Relaxed structures: TiH2

In TiH2, every Ti atom was replaced by V, Nb, La or Hf. Each began in the structure of TiH2, and the atoms and the lattice relaxed within its symmetry.

HfH2 (Fm-3m), unstable to distortion according to a learned potential, relaxed in PBEsol (VASP):
{"group": "Fm-3m", "cell": {"a": 4.672}, "sites": [["H", "8c", 0.25, 0.25, 0.25], ["Hf", "4a", 0, 0, 0]]}
